Tetragonal BaBi2PdO5 from first principles

This crystal was modelled from BaLa2PdO5 (P4/mbm) by replacing La by Bi.

VASP relaxed the cell in HSE06, with PBE PAW potentials (O, Pd, Ba_sv_GW, Bi_d), a 520 eV cutoff, Gaussian smearing of 0.02 eV, 25% exact exchange screened at 0.2 1/Å, and energies, forces and stresses corrected to twice the k-points along each axis by r2SCAN's change. A copy was also relaxed with r2SCAN (VASP).

Computing times, on virtual CPUs of a shared Intel Xeon server
Method | k-points | One run
HSE06 (VASP) | 2×2×2 | 7.5 min on 16 CPUs
r2SCAN (VASP) | 3×3×4 | 4.3 min on 2 CPUs
rSCAN (VASP) | 3×3×4 | 9.5 min on 1 CPU
mTASK (VASP) | 3×3×4 | 7.5 min on 1 CPU
Hartree-Fock (VASP) | 2×2×2 | 8.4 min on 12 CPUs
One run is the wall time to compute the 18-atom cell from scratch, at fixed geometry with those k-points, plus any analysis of its bands, orbitals and charges, which differs between methods. Semilocal runs correct the energies, forces and stresses of HSE06 (VASP) for a coarse k-mesh, and a single run's time leaves them out.

A machine-learned potential finds that this structure, once disturbed, distorts and gains at least 27 meV per atom. Spin-orbit coupling is left out of the properties listed below, though the crystal holds Bi. Optical values are for the mean permittivity over polarisations, from direct transitions, broadened by 0.1 eV or more, and lack excitons, local fields and phonons. They have a k-mesh of their own (6×6×8), which can leave them a few per cent off. For HSE06 they come from its own bands, often on a coarser mesh. The onset of absorption is not the band gap. In tests on known crystals, it was typically 23% too low in PBEsol and 8% too low in r2SCAN, but 9% too high with the hybrid HSE06. The HSE06 k-mesh is coarse, which can put its gap about 0.1 eV off.

The crystal is tetragonal (P4/mbm). Its primitive cell in fractional coordinates:
a, b, c = 6.713, 6.713, 5.973 Å; α, β, γ = 90°, 90°, 90°
O 0 0 0.5
O 0.5 0.5 0.5
O 0.3502 0.8502 0.2391
O 0.6498 0.1498 0.7609
O 0.1498 0.3502 0.2391
O 0.8502 0.6498 0.7609
O 0.6498 0.1498 0.2391
O 0.3502 0.8502 0.7609
O 0.8502 0.6498 0.2391
O 0.1498 0.3502 0.7609
Pd 0 0.5 0
Pd 0.5 0 0
Ba 0 0 0
Ba 0.5 0.5 0
Bi 0.1894 0.6894 0.5
Bi 0.8106 0.3106 0.5
Bi 0.3106 0.1894 0.5
Bi 0.6894 0.8106 0.5

Band gap (eV): HSE06 gives 2.63, r2SCAN gives 1.57
Formation energy (eV/atom): HSE06 gives −1.384, r2SCAN gives −1.529
Volume per atom (Å³): HSE06 gives 14.95, r2SCAN gives 15.05
Onset of strong absorption (10 per μm), in eV: HSE06 gives 3.01, r2SCAN gives 1.91

In HSE06 the gap is indirect; the valence edge is mainly O p and Pd d. Hartree-Fock typically makes a semiconductor's gap 5.9 eV too wide. Hartree-Fock in the program VASP disagrees on the band gap, giving 9.70 eV.

At 0 K, the machine-learned potential SevenNet-0 finds it unstable, with imaginary vibration at the zone centre (down to 105i cm⁻¹).